Relaxed structures: Ga4Te3Se

In Ga4Te3Se, one Ga atom in 16 (site 4 of 4) was replaced by Si, Fe or Cd. All runs used one cell of 32 atoms, in which the atoms and the lattice relaxed.

Si substituting for Ga (site 4 of 4) in Ga4Te3Se (P3m1), 1 in 16, relaxed in PBE+D3(BJ) (GPAW):
{"group": "P3m1", "cell": {"a": 8.022, "c": 16.365}, "sites": [["Ga", "1a", 0, 0, 0.1705], ["Ga", "1c", "2/3", "1/3", 0.6784], ["Ga", "1c", "2/3", "1/3", 0.8284], ["Ga", "3d", 0.1664, 0.3329, 0.828], ["Ga", "3d", 0.1665, 0.333, 0.6785], ["Ga", "3d", 0.5023, 0.0047, 0.166], ["Ga", "3d", 0.5051, 0.0102, 0.3165], ["Se", "1c", "2/3", "1/3", 0.098], ["Se", "3d", 0.1643, 0.3286, 0.1047], ["Si", "1a", 0, 0, 0.323], ["Te", "1a", 0, 0, 0.5978], ["Te", "1a", 0, 0, 0.9084], ["Te", "1c", "2/3", "1/3", 0.4043], ["Te", "3d", 0.0006, 0.5003, 0.5978], ["Te", "3d", 0.0007, 0.5003, 0.9082], ["Te", "3d", 0.1654, 0.3307, 0.3974]]}

Cd substituting for Ga (site 4 of 4) in Ga4Te3Se (P3m1), 1 in 16, spin-polarized, relaxed in PBE+D3(BJ) (GPAW):
{"group": "P3m1", "cell": {"a": 8.058, "c": 16.298}, "sites": [["Cd", "1a", 0, 0, 0.3166], ["Ga", "1a", 0, 0, 0.1623], ["Ga", "1c", "2/3", "1/3", 0.6783], ["Ga", "1c", "2/3", "1/3", 0.8287], ["Ga", "3d", 0.0058, 0.5029, 0.1681], ["Ga", "3d", 0.0093, 0.5046, 0.3205], ["Ga", "3d", 0.167, 0.3339, 0.678], ["Ga", "3d", 0.1671, 0.3343, 0.8284], ["Se", "1c", "2/3", "1/3", 0.1068], ["Se", "3d", 0.1698, 0.3397, 0.0982], ["Te", "1a", 0, 0, 0.5985], ["Te", "1a", 0, 0, 0.9071], ["Te", "1c", "2/3", "1/3", 0.3931], ["Te", "3d", 0.1711, 0.3421, 0.4034], ["Te", "3d", 0.5001, 0.0001, 0.9081], ["Te", "3d", 0.5003, 0.0006, 0.5981]]}
